Relaxed structures: SiC

A uniaxial stress strained SiC along [1-100]. Positive strain is tensile. The atoms and the rest of the lattice relaxed, so that the only stress is the imposed one.

SiC (P63mc), relaxed in SCAN (VASP):
{"group": "P6_3mc", "cell": {"a": 3.072, "c": 5.046}, "sites": [["C", "2b", "1/3", "2/3", 0.3804], ["Si", "2b", "1/3", "2/3", 0.0046]]}

SiC (P63mc), -1.6% uniaxial strain along [1-100], relaxed in r2SCAN (VASP):
{"group": "Cmc2_1", "cell": {"a": 3.085, "b": 5.24, "c": 5.052}, "sites": [["C", "4a", 0, 0.3317, 0.62], ["Si", "4a", 0, 0.3332, 0.995]]}

SiC (P63mc), -1.6% uniaxial strain along [1-100], relaxed in PBEsol (Quantum ESPRESSO):
{"group": "Cmc2_1", "cell": {"a": 3.087, "b": 5.242, "c": 5.053}, "sites": [["C", "4a", 0, 0.3315, 0.62], ["Si", "4a", 0, 0.3331, 0.995]]}

SiC (P63mc), -1.6% uniaxial strain along [1-100], relaxed in SCAN (VASP):
{"group": "Cmc2_1", "cell": {"a": 3.082, "b": 5.235, "c": 5.051}, "sites": [["C", "4a", 0, 0.3317, 0.6199], ["Si", "4a", 0, 0.3332, 0.9951]]}

SiC (P63mc), -0.8% uniaxial strain along [1-100], relaxed in r2SCAN (VASP):
{"group": "Cmc2_1", "cell": {"a": 3.079, "b": 5.283, "c": 5.05}, "sites": [["C", "4a", 0, 0.3325, 0.6198], ["Si", "4a", 0, 0.3333, 0.9952]]}

SiC (P63mc), -0.8% uniaxial strain along [1-100], relaxed in PBEsol (Quantum ESPRESSO):
{"group": "Cmc2_1", "cell": {"a": 3.081, "b": 5.284, "c": 5.05}, "sites": [["C", "4a", 0, 0.3325, 0.6198], ["Si", "4a", 0, 0.3332, 0.9952]]}

SiC (P63mc), -0.8% uniaxial strain along [1-100], relaxed in SCAN (VASP):
{"group": "Cmc2_1", "cell": {"a": 3.077, "b": 5.278, "c": 5.049}, "sites": [["C", "4a", 0, 0.3326, 0.6197], ["Si", "4a", 0, 0.3332, 0.9953]]}

SiC (P63mc), +0.8% uniaxial strain along [1-100], relaxed in r2SCAN (VASP):
{"group": "Cmc2_1", "cell": {"a": 3.07, "b": 5.368, "c": 5.044}, "sites": [["C", "4a", 0, 0.3341, 0.1194], ["Si", "4a", 0, 0.3334, 0.4956]]}

SiC (P63mc), +0.8% uniaxial strain along [1-100], relaxed in SCAN (VASP):
{"group": "Cmc2_1", "cell": {"a": 3.067, "b": 5.363, "c": 5.044}, "sites": [["C", "4a", 0, 0.334, 0.1194], ["Si", "4a", 0, 0.3334, 0.4956]]}

SiC (P63mc), +1.6% uniaxial strain along [1-100], relaxed in r2SCAN (VASP):
{"group": "Cmc2_1", "cell": {"a": 3.066, "b": 5.41, "c": 5.042}, "sites": [["C", "4a", 0, 0.3348, 0.1192], ["Si", "4a", 0, 0.3334, 0.4958]]}

SiC (P63mc), +1.6% uniaxial strain along [1-100], relaxed in SCAN (VASP):
{"group": "Cmc2_1", "cell": {"a": 3.063, "b": 5.406, "c": 5.041}, "sites": [["C", "4a", 0, 0.3346, 0.1192], ["Si", "4a", 0, 0.3335, 0.4958]]}

SiC (P63mc), +1.6% uniaxial strain along [1-100], other dimensions held, relaxed in r2SCAN (VASP):
{"group": "Cmc2_1", "cell": {"a": 3.074, "b": 5.41, "c": 5.047}, "sites": [["C", "4a", 0, 0.3346, 0.1192], ["Si", "4a", 0, 0.3334, 0.4958]]}

SiC (P63mc), +1.6% uniaxial strain along [1-100], other dimensions held, relaxed in PBEsol (Quantum ESPRESSO):
{"group": "Cmc2_1", "cell": {"a": 3.075, "b": 5.412, "c": 5.047}, "sites": [["C", "4a", 0, 0.3346, 0.1192], ["Si", "4a", 0, 0.3334, 0.4958]]}

SiC (P63mc), +1.6% uniaxial strain along [1-100], other dimensions held, relaxed in SCAN (VASP):
{"group": "Cmc2_1", "cell": {"a": 3.072, "b": 5.406, "c": 5.046}, "sites": [["C", "4a", 0, 0.3344, 0.1192], ["Si", "4a", 0, 0.3335, 0.4958]]}
